Tetragonal K4OBrI from first principles

K4OBrI was derived from Na4OBrI (I4mm) by replacing Na by K.

The geometry is from HSE06 (our DFT code, 420 eV cutoff) under symmetry constraints. Single-point runs followed with TASK (VASP). Values from r2SCAN (our DFT code) and the machine-learned potential SevenNet-l3i5 follow a separate relaxation.

Computing times, on virtual CPUs of a shared AMD EPYC server
Method | k-points | One run
HSE06 (our DFT code) | 8×8×8 | 67 s on 12 CPUs
HSE06 (VASP) | 3×3×3 | not given
r2SCAN (our DFT code) | 8×8×8 | 1.8 min on 1 CPU
TASK (VASP) | 8×8×8 | not given
HISS (our DFT code) | 4×4×4 | 83 s on 2 CPUs
SevenNet-l3i5 | n/a | under 1 s on 1 CPU
One run is the wall time to compute the 7-atom cell from scratch, at fixed geometry with those k-points, plus any analysis of its bands, orbitals and charges, which differs between methods. Semilocal runs correct the energies, forces and stresses of HSE06 (VASP) for a coarse k-mesh, and a single run's time leaves them out.

Spin-orbit coupling is left out of the properties listed below, though the crystal holds I. The formation energy's elemental references include the Br2 molecule and the I2 molecule. TASK is a meta-GGA for band gaps, whose exchange depends strongly on the kinetic energy density, with LDA correlation.

data_K4OBrI
_symmetry_space_group_name_H-M 'I4mm'
_symmetry_Int_Tables_number 107
_cell_length_a 5.244
_cell_length_b 5.244
_cell_length_c 17.17
_cell_angle_alpha 90
_cell_angle_beta 90
_cell_angle_gamma 90
loop_
_atom_site_label
_atom_site_fract_x
_atom_site_fract_y
_atom_site_fract_z
O1 0 0 0.8536
K1 0 0 0.0018
K2 0 0 0.7033
K3 0 0.5 0.3571
Br1 0 0 0.4963
I1 0 0 0.2054

At 0 K, PBEsol in our DFT code finds no imaginary vibration at the zone centre.

Property | Method and value
Band gap (eV) | HSE06 gives 2.34, r2SCAN gives 1.60, TASK gives 3.85
Formation energy (eV/atom) | HSE06 gives −1.479, r2SCAN gives −1.635, SevenNet-l3i5 gives −1.471
Volume per atom (Å³) | HSE06 gives 33.73, r2SCAN gives 33.03, SevenNet-l3i5 gives 34.40
Bulk modulus (GPa) | SevenNet-l3i5 gives 14
Harmonic-mean electron mass (m_e) | r2SCAN gives 0.389, TASK gives 0.470
Shear modulus (GPa) | SevenNet-l3i5 gives 4

In HSE06 the gap is direct; the valence edge is mainly O p; the conduction edge is mainly K s, I s and Br s.